ScAgTe2O8 (Cmmm)

The starting structure is a calculated one from the Alexandria database (agm004900733).

Method
We optimised the atoms and lattice with plane-wave r2SCAN in VASP, keeping the symmetry. We then ran the hybrid HSE06 (VASP) on the result. For comparison we relaxed it with PBEsol (VASP) and the machine-learned potential MACE-MPA-0.

Computing times, on virtual CPUs of a shared Intel Xeon server
Method | k-points | One run
r2SCAN (VASP) | 5×5×4 | not given
r2SCAN (GPAW) | 5×5×4 | 9.4 min on 8 CPUs
PBEsol (VASP) | 5×5×4 | not given
mBEEF (VASP) | 5×5×4 | not given
HSEsol (VASP) | 3×3×2 | not given
HSE06 (VASP) | 3×3×2 | not given
MACE-MPA-0 | n/a | under 1 s on 1 CPU
One run is the wall time to compute the 12-atom cell from scratch, at fixed geometry with those k-points, plus any analysis of its bands, orbitals and charges, which differs between methods.

Spin-orbit coupling is left out of the properties listed below, though the crystal holds Te.

Properties
Band gap (eV): r2SCAN gives 0.00, HSE06 gives 0.84, PBEsol gives 0.00
Formation energy (eV/atom): r2SCAN gives −1.488, PBEsol gives −1.398, MACE-MPA-0 gives −1.468
Volume per atom (Å³): r2SCAN gives 12.60, PBEsol gives 12.58, MACE-MPA-0 gives 13.25
Bulk modulus (GPa): PBEsol gives 145, MACE-MPA-0 gives 116
Shear modulus (GPa): PBEsol gives 51, MACE-MPA-0 gives 42
Debye temperature from elasticity (K): PBEsol gives 424, MACE-MPA-0 gives 387
Highest TO phonon at Γ (cm⁻¹): PBEsol gives 674, MACE-MPA-0 gives 614

It has no band gap in r2SCAN.

Stability
At 0 K, PBEsol finds no imaginary vibration at the zone centre.

Structure
The crystal is orthorhombic, Cmmm (No. 65), with a = 6.768 Å, b = 7.185 Å, c = 6.216 Å. Its sites are O 4i (0, 0.327, 0), 4j (0, 0.313, 1/2), 8o (0.225, 0, 0.270); Sc 2d (0, 0, 1/2); Ag 2a (0, 0, 0); Te 4l (0, 1/2, 0.251). Sc has 6 O at 2.09 to 2.25 Å; Ag has 6 O at 2.27 to 2.35 Å; Te has 6 O at 1.87 to 2.05 Å.